Crystal record: La2Pd4PtAu3Ag2 (Pm)

This crystal was built from SrPd4Ag (F-43m) by replacing 50% of the Pd by Pt in an ordered pattern, then replacing Sr by La, then replacing 75% of the Pt by Au in an ordered pattern.

r2SCAN: meta-GGA DFT, gave the structure
HSE06: hybrid DFT, relaxed for itself
PBEsol: plane-wave DFT, relaxed for itself

Computing times, on virtual CPUs of a shared AMD EPYC server
Method | k-points | One run
r2SCAN | 6×6×4 | 2.5 min on 1 CPU
PBEsol | 6×6×4 | 1.9 min on 1 CPU
HSE06 | 6×6×4 | 1.8 min on 8 CPUs
One run is the wall time to compute the 12-atom cell from scratch, at fixed geometry with those k-points, plus any analysis of its bands, orbitals and charges, which differs between methods.

HSE06 tends to make a metal's bands too wide and its moments too large, so a GGA is often nearer to measurement. The density of states is a broadened average over interpolated bands, and can be 20% or more from the value at the Fermi level itself.

Monoclinic, Pm (No. 6), with a = 5.455 Å, b = 5.485 Å, c = 7.690 Å, β = 90.3°
La 1a (0.008, 0, 0.007), 1b (0.496, 1/2, 0.495)
Pd 2c (0.001, 0.250, 0.375), 2c (0.496, 0.252, 0.876)
Au 1a (0.248, 0, 0.624), 1b (0.749, 1/2, 0.123), 1a (0.750, 0, 0.625)
Pt 1b (0.251, 1/2, 0.126)
Ag 1a (0.501, 0, 0.245), 1b (0.002, 1/2, 0.752)

At 0 K, r2SCAN finds no imaginary vibration at the zone centre. Its r2SCAN energy of mixing from LaPd2Pt2Ag and LaPd2Au2Ag in the Imm2 structure is −8 meV/atom.

Formation energy (eV/atom): r2SCAN gives −0.663, HSE06 gives −0.723, PBEsol gives −0.601
Volume per atom (Å³): r2SCAN gives 19.17, HSE06 gives 19.26, PBEsol gives 18.58
Bulk modulus (GPa): PBEsol gives 139
Density of states within 0.4 eV of E_F (states/eV per atom): r2SCAN gives 0.31, HSE06 gives 0.21, PBEsol gives 0.35
Shear modulus (GPa): PBEsol gives 50
Debye temperature from elasticity (K): PBEsol gives 251

It has no band gap in r2SCAN. It has none in HSE06 either. The machine-learned potential PET-MAD-S 1.6 disagrees on the shear modulus, giving 33 GPa.